Relaxed structures: Ag5ZnIn

In Ag5ZnIn, one In atom in 4 was replaced by Mg, Si or Sn. All runs used one cell of 28 atoms, in which the atoms and the lattice relaxed.

Ag5ZnIn (P4/mmm), relaxed in r2SCAN:
{"group": "P4/mmm", "cell": {"a": 4.268, "c": 7.08}, "sites": [["Ag", "1a", 0, 0, 0], ["Ag", "4i", 0, 0.5, 0.2856], ["In", "1c", 0.5, 0.5, 0], ["Zn", "1b", 0, 0, 0.5]]}

Ag5ZnIn (P4/mmm), relaxed in PBEsol:
{"group": "P4/mmm", "cell": {"a": 4.21, "c": 7.046}, "sites": [["Ag", "1a", 0, 0, 0], ["Ag", "4i", 0, 0.5, 0.285], ["In", "1c", 0.5, 0.5, 0], ["Zn", "1b", 0, 0, 0.5]]}

Ag5ZnIn (P4/mmm), relaxed in r2SCAN+rVV10:
{"group": "P4/mmm", "cell": {"a": 4.258, "c": 6.973}, "sites": [["Ag", "1a", 0, 0, 0], ["Ag", "4i", 0, 0.5, 0.2855], ["In", "1c", 0.5, 0.5, 0], ["Zn", "1b", 0, 0, 0.5]]}

Mg substituting for In in Ag5ZnIn (P4/mmm), 1 in 4, relaxed in r2SCAN:
{"group": "I4/mmm", "cell": {"a": 8.384, "c": 14.566}, "sites": [["Ag", "8h", 0.2471, 0.2471, 0.5], ["Ag", "16n", 0, 0.2478, 0.3578], ["Ag", "16n", 0, 0.2498, 0.1422], ["In", "2a", 0, 0, 0], ["In", "4c", 0, 0.5, 0], ["Mg", "2b", 0, 0, 0.5], ["Zn", "8f", 0.25, 0.25, 0.25]]}

Mg substituting for In in Ag5ZnIn (P4/mmm), 1 in 4, relaxed in PBEsol:
{"group": "I4/mmm", "cell": {"a": 8.296, "c": 14.417}, "sites": [["Ag", "8h", 0.2475, 0.2475, 0.5], ["Ag", "16n", 0, 0.2483, 0.3581], ["Ag", "16n", 0, 0.2499, 0.1419], ["In", "2a", 0, 0, 0], ["In", "4c", 0, 0.5, 0], ["Mg", "2b", 0, 0, 0.5], ["Zn", "8f", 0.25, 0.25, 0.25]]}

Mg substituting for In in Ag5ZnIn (P4/mmm), 1 in 4, relaxed in r2SCAN+rVV10:
{"group": "I4/mmm", "cell": {"a": 8.319, "c": 14.511}, "sites": [["Ag", "8h", 0.2473, 0.2473, 0], ["Ag", "16n", 0, 0.2482, 0.1422], ["Ag", "16n", 0, 0.25, 0.3578], ["In", "2b", 0, 0, 0.5], ["In", "4c", 0, 0.5, 0], ["Mg", "2a", 0, 0, 0], ["Zn", "8f", 0.25, 0.25, 0.25]]}

Si substituting for In in Ag5ZnIn (P4/mmm), 1 in 4, relaxed in r2SCAN:
{"group": "I4/mmm", "cell": {"a": 8.63, "c": 13.668}, "sites": [["Ag", "8h", 0.2447, 0.2447, 0.5], ["Ag", "16n", 0, 0.2374, 0.1366], ["Ag", "16n", 0, 0.2558, 0.3547], ["In", "2b", 0, 0, 0.5], ["In", "4c", 0, 0.5, 0], ["Si", "2a", 0, 0, 0], ["Zn", "8f", 0.25, 0.25, 0.25]]}

Si substituting for In in Ag5ZnIn (P4/mmm), 1 in 4, relaxed in PBEsol:
{"group": "I4/mmm", "cell": {"a": 8.53, "c": 13.555}, "sites": [["Ag", "8h", 0.2449, 0.2449, 0], ["Ag", "16n", 0, 0.2376, 0.3637], ["Ag", "16n", 0, 0.2556, 0.1448], ["In", "2a", 0, 0, 0], ["In", "4c", 0, 0.5, 0], ["Si", "2b", 0, 0, 0.5], ["Zn", "8f", 0.25, 0.25, 0.25]]}

Si substituting for In in Ag5ZnIn (P4/mmm), 1 in 4, relaxed in r2SCAN+rVV10:
{"group": "I4/mmm", "cell": {"a": 8.557, "c": 13.633}, "sites": [["Ag", "8h", 0.245, 0.245, 0], ["Ag", "16n", 0, 0.2381, 0.363], ["Ag", "16n", 0, 0.2554, 0.1451], ["In", "2a", 0, 0, 0], ["In", "4c", 0, 0.5, 0], ["Si", "2b", 0, 0, 0.5], ["Zn", "8f", 0.25, 0.25, 0.25]]}

Sn substituting for In in Ag5ZnIn (P4/mmm), 1 in 4, relaxed in r2SCAN:
{"group": "I4/mmm", "cell": {"a": 8.513, "c": 14.28}, "sites": [["Ag", "8h", 0.2481, 0.2481, 0], ["Ag", "16n", 0, 0.2502, 0.1434], ["Ag", "16n", 0, 0.2509, 0.3571], ["In", "2a", 0, 0, 0], ["In", "4c", 0, 0.5, 0], ["Sn", "2b", 0, 0, 0.5], ["Zn", "8f", 0.25, 0.25, 0.25]]}

Sn substituting for In in Ag5ZnIn (P4/mmm), 1 in 4, relaxed in PBEsol:
{"group": "I4/mmm", "cell": {"a": 8.417, "c": 14.142}, "sites": [["Ag", "8h", 0.2484, 0.2484, 0.5], ["Ag", "16n", 0, 0.2501, 0.357], ["Ag", "16n", 0, 0.2509, 0.1426], ["In", "2b", 0, 0, 0.5], ["In", "4c", 0, 0.5, 0], ["Sn", "2a", 0, 0, 0], ["Zn", "8f", 0.25, 0.25, 0.25]]}

Sn substituting for In in Ag5ZnIn (P4/mmm), 1 in 4, relaxed in r2SCAN+rVV10:
{"group": "I4/mmm", "cell": {"a": 8.448, "c": 14.212}, "sites": [["Ag", "8h", 0.2481, 0.2481, 0], ["Ag", "16n", 0, 0.2502, 0.1434], ["Ag", "16n", 0, 0.2508, 0.3571], ["In", "2a", 0, 0, 0], ["In", "4c", 0, 0.5, 0], ["Sn", "2b", 0, 0, 0.5], ["Zn", "8f", 0.25, 0.25, 0.25]]}
